Relaxed structures: TaMoCN

Films of TaMoCN with (11-20) faces were cut to different thicknesses. Each has the bulk's composition, and bare surfaces. Indices refer to the conventional cell of the ordered crystal (P-6m2). The in-plane lattice was held at the bulk's, and all atoms relaxed.

TaMoCN (P-6m2), relaxed in PBEsol:
{"group": "P-6m2", "cell": {"a": 3.614, "c": 4.282}, "sites": [["C", "1a", 0, 0, 0], ["Mo", "1b", 0, 0, 0.5], ["N", "1d", "1/3", "2/3", 0.5], ["Ta", "1c", "1/3", "2/3", 0]]}

The (11-20) surface of TaMoCN (P-6m2), 5.4 Å film, relaxed in PBEsol:
12
Lattice="4.2821 0 0 0 6.2599 0 0 0 16.6145" pbc="T T F"
N 0.246 5.027 6.146
Ta 2.387 5.19 6.383
C 2.387 0.911 6.729
Mo 0.246 0.712 7.063
Ta 2.387 2.247 8.307
N 0.246 2.465 8.307
C 2.387 4.479 8.307
Mo 0.246 4.688 8.307
Mo 0.246 0.712 9.552
C 2.387 0.911 9.885
Ta 2.387 5.19 10.232
N 0.246 5.027 10.468

The (11-20) surface of TaMoCN (P-6m2), 7.2 Å film, relaxed in PBEsol:
16
Lattice="4.2821 0 0 0 6.2599 0 0 0 18.4218" pbc="T T F"
N 0.246 4.931 6.198
Ta 2.387 5.106 6.388
C 2.387 0.794 6.812
Mo 0.246 0.622 7.158
N 0.246 2.399 8.172
Ta 2.387 2.242 8.309
C 2.387 4.398 8.273
Mo 0.246 4.547 8.384
Mo 0.246 1.417 10.038
C 2.387 1.268 10.148
Ta 2.387 5.372 10.113
N 0.246 5.529 10.25
Mo 0.246 3.752 11.264
C 2.387 3.924 11.61
Ta 2.387 1.977 12.034
N 0.246 1.801 12.224

The (11-20) surface of TaMoCN (P-6m2), 9.0 Å film, relaxed in PBEsol:
20
Lattice="4.2821 0 0 0 6.2599 0 0 0 20.229" pbc="T T F"
N 0.246 5.201 6.213
Ta 2.387 5.302 6.37
C 2.387 1 6.812
Mo 0.246 0.872 7.093
Mo 0.246 4.277 8.099
C 2.387 4.317 8.118
Ta 2.387 2.201 8.479
N 0.246 2.276 8.683
Mo 0.246 0.838 10.115
C 2.387 0.844 10.115
N 0.246 4.982 10.115
Ta 2.387 5.043 10.115
N 0.246 2.276 11.546
Ta 2.387 2.201 11.75
Mo 0.246 4.277 12.13
C 2.387 4.317 12.111
Mo 0.246 0.872 13.136
C 2.387 1 13.417
Ta 2.387 5.302 13.859
N 0.246 5.201 14.016

The (11-20) surface of TaMoCN (P-6m2), 10.8 Å film, relaxed in PBEsol:
24
Lattice="4.2821 0 0 0 6.2599 0 0 0 22.0363" pbc="T T F"
N 0.246 5.184 6.113
Ta 2.387 5.313 6.299
C 2.387 0.93 6.977
Mo 0.246 0.756 7.301
C 2.387 4.241 7.989
Mo 0.246 4.344 8.005
Ta 2.387 2.178 8.577
N 0.246 2.348 8.721
Ta 2.387 5.193 9.921
N 0.246 5.142 9.954
Mo 0.246 0.962 10.165
C 2.387 0.968 10.357
C 2.387 4.098 11.679
Mo 0.246 4.092 11.871
N 0.246 2.012 12.082
Ta 2.387 2.063 12.115
N 0.246 5.478 13.315
Ta 2.387 5.308 13.46
C 2.387 1.111 14.047
Mo 0.246 1.214 14.031
Mo 0.246 3.886 14.735
C 2.387 4.06 15.059
Ta 2.387 2.183 15.737
N 0.246 2.054 15.923
